Relaxed structures: MgLa2Co2

In MgLa2Co2, the spins of the Co atoms were started parallel, alternating in sign from one plane of Co to the next, or absent. Indices refer to the conventional cell of the ordered crystal (Cmmm). The atoms, the lattice and the sizes of the moments relaxed in each state.

MgLa2Co2 (Cmmm), spins ferromagnetic, relaxed in PBEsol (VASP):
{"group": "Cmmm", "cell": {"a": 3.927, "b": 14.386, "c": 4.038}, "sites": [["Co", "4j", 0, 0.2875, 0.5], ["La", "4i", 0, 0.1396, 0], ["Mg", "2c", 0, 0.5, 0.5]]}

MgLa2Co2 (Cmmm), spins alternating (001) planes, relaxed in PBEsol (VASP):
{"group": "Cmmm", "cell": {"a": 3.971, "b": 14.334, "c": 4.029}, "sites": [["Co", "4j", 0, 0.2854, 0.5], ["La", "4i", 0, 0.1394, 0], ["Mg", "2c", 0, 0.5, 0.5]]}

MgLa2Co2 (Cmmm), no spin, relaxed in PBEsol (VASP):
{"group": "Cmmm", "cell": {"a": 3.815, "b": 14.8, "c": 3.968}, "sites": [["Co", "4j", 0, 0.2924, 0.5], ["La", "4i", 0, 0.1426, 0], ["Mg", "2c", 0, 0.5, 0.5]]}
